Relaxed structures: CdHg2ZnTe4

One point defect at a time was put into CdHg2ZnTe4: Cd vacancy; Hg-on-Cd antisite; Zn-on-Hg antisite. The perfect cell has 32 atoms. Its lattice was held, and the atoms relaxed.

CdHg2ZnTe4 (P-42m), relaxed in r2SCAN+D3(BJ)-ATM:
{"group": "P-42m", "cell": {"a": 6.427, "c": 6.406}, "sites": [["Cd", "1a", 0, 0, 0], ["Hg", "2f", 0, 0.5, 0.5], ["Te", "4n", 0.2608, 0.2608, 0.7621], ["Zn", "1d", 0.5, 0.5, 0]]}

A neutral Cd vacancy in CdHg2ZnTe4 (P-42m), 32-atom cell, relaxed in r2SCAN:
{"group": "I-42m", "cell": {"a": 12.915, "c": 12.876}, "sites": [["Cd", "2b", 0, 0, 0.5], ["Cd", "4c", 0, 0.5, 0], ["Hg", "16j", 0.0073, 0.2436, 0.2428], ["Te", "8i", 0.1204, 0.1204, 0.1042], ["Te", "8i", 0.1303, 0.1303, 0.6225], ["Te", "16j", 0.1306, 0.3686, 0.3794], ["Zn", "8i", 0.2478, 0.2478, 0.004]]}

A neutral Cd vacancy in CdHg2ZnTe4 (P-42m), 32-atom cell, relaxed in PBEsol:
{"group": "I-42m", "cell": {"a": 12.792, "c": 12.775}, "sites": [["Cd", "2b", 0, 0, 0.5], ["Cd", "4c", 0, 0.5, 0], ["Hg", "16j", 0.0069, 0.2433, 0.2424], ["Te", "8i", 0.1181, 0.1181, 0.1026], ["Te", "8i", 0.1304, 0.1304, 0.6225], ["Te", "16j", 0.1305, 0.3685, 0.379], ["Zn", "8i", 0.2469, 0.2469, 0.0042]]}

A neutral Cd vacancy in CdHg2ZnTe4 (P-42m), 32-atom cell, relaxed in r2SCAN+D3(BJ)-ATM:
{"group": "I-42m", "cell": {"a": 12.855, "c": 12.812}, "sites": [["Cd", "2b", 0, 0, 0.5], ["Cd", "4c", 0, 0.5, 0], ["Hg", "16j", 0.0074, 0.2431, 0.2425], ["Te", "8i", 0.119, 0.119, 0.1029], ["Te", "8i", 0.1306, 0.1306, 0.6223], ["Te", "16j", 0.1306, 0.3685, 0.3792], ["Zn", "8i", 0.2472, 0.2472, 0.0039]]}

A neutral Hg-on-Cd antisite in CdHg2ZnTe4 (P-42m), 32-atom cell, relaxed in r2SCAN:
{"group": "I-42m", "cell": {"a": 12.915, "c": 12.876}, "sites": [["Cd", "2b", 0, 0, 0.5], ["Cd", "4c", 0, 0.5, 0], ["Hg", "2a", 0, 0, 0], ["Hg", "16j", 0, 0.25, 0.2501], ["Te", "8i", 0.1304, 0.1304, 0.619], ["Te", "8i", 0.1306, 0.1306, 0.1194], ["Te", "16j", 0.1302, 0.3695, 0.881], ["Zn", "8i", 0.2499, 0.2499, 0.9999]]}

A neutral Hg-on-Cd antisite in CdHg2ZnTe4 (P-42m), 32-atom cell, relaxed in PBEsol:
{"group": "I-42m", "cell": {"a": 12.792, "c": 12.775}, "sites": [["Cd", "2b", 0, 0, 0.5], ["Cd", "4c", 0, 0.5, 0], ["Hg", "2a", 0, 0, 0], ["Hg", "16j", 0.0001, 0.2501, 0.2502], ["Te", "8i", 0.1303, 0.1303, 0.6191], ["Te", "8i", 0.1304, 0.1304, 0.1197], ["Te", "16j", 0.13, 0.3696, 0.8809], ["Zn", "8i", 0.2499, 0.2499, 0]]}

A neutral Hg-on-Cd antisite in CdHg2ZnTe4 (P-42m), 32-atom cell, relaxed in r2SCAN+D3(BJ)-ATM:
{"group": "I-42m", "cell": {"a": 12.855, "c": 12.812}, "sites": [["Cd", "2b", 0, 0, 0.5], ["Cd", "4c", 0, 0.5, 0], ["Hg", "2a", 0, 0, 0], ["Hg", "16j", 0, 0.25, 0.2502], ["Te", "8i", 0.1305, 0.1305, 0.6189], ["Te", "8i", 0.1306, 0.1306, 0.1194], ["Te", "16j", 0.1302, 0.3695, 0.8811], ["Zn", "8i", 0.2499, 0.2499, 0.9998]]}

A neutral Zn-on-Hg antisite in CdHg2ZnTe4 (P-42m), 32-atom cell, relaxed in r2SCAN:
{"group": "I222", "cell": {"a": 12.876, "b": 12.915, "c": 12.915}, "sites": [["Cd", "8k", 0.2478, 0.0002, 0.7485], ["Hg", "2a", 0, 0, 0], ["Hg", "2b", 0, 0.5, 0.5], ["Hg", "2d", 0, 0.5, 0], ["Hg", "8k", 0.0004, 0.2469, 0.748], ["Te", "8k", 0.124, 0.1228, 0.6131], ["Te", "8k", 0.1304, 0.3689, 0.8789], ["Te", "8k", 0.1316, 0.3699, 0.3793], ["Te", "8k", 0.1325, 0.1317, 0.1186], ["Zn", "2c", 0, 0, 0.5], ["Zn", "8k", 0.2474, 0.2472, 0.4993]]}

A neutral Zn-on-Hg antisite in CdHg2ZnTe4 (P-42m), 32-atom cell, relaxed in PBEsol:
{"group": "I222", "cell": {"a": 12.775, "b": 12.792, "c": 12.792}, "sites": [["Cd", "8k", 0.2478, 0.0002, 0.7484], ["Hg", "2a", 0, 0, 0], ["Hg", "2b", 0, 0.5, 0.5], ["Hg", "2d", 0, 0.5, 0], ["Hg", "8k", 0.0002, 0.2471, 0.7481], ["Te", "8k", 0.124, 0.1229, 0.6134], ["Te", "8k", 0.1302, 0.369, 0.8788], ["Te", "8k", 0.1315, 0.3701, 0.3792], ["Te", "8k", 0.1322, 0.1315, 0.1188], ["Zn", "2c", 0, 0, 0.5], ["Zn", "8k", 0.2475, 0.2473, 0.4995]]}

A neutral Zn-on-Hg antisite in CdHg2ZnTe4 (P-42m), 32-atom cell, relaxed in r2SCAN+D3(BJ)-ATM:
{"group": "I222", "cell": {"a": 12.812, "b": 12.855, "c": 12.855}, "sites": [["Cd", "8k", 0.2478, 0.0003, 0.7486], ["Hg", "2a", 0, 0, 0], ["Hg", "2b", 0, 0.5, 0.5], ["Hg", "2d", 0, 0.5, 0], ["Hg", "8k", 0.0005, 0.2468, 0.7481], ["Te", "8k", 0.124, 0.1227, 0.6131], ["Te", "8k", 0.1304, 0.3689, 0.8789], ["Te", "8k", 0.1316, 0.3698, 0.3793], ["Te", "8k", 0.1325, 0.1318, 0.1186], ["Zn", "2c", 0, 0, 0.5], ["Zn", "8k", 0.2473, 0.2471, 0.4994]]}
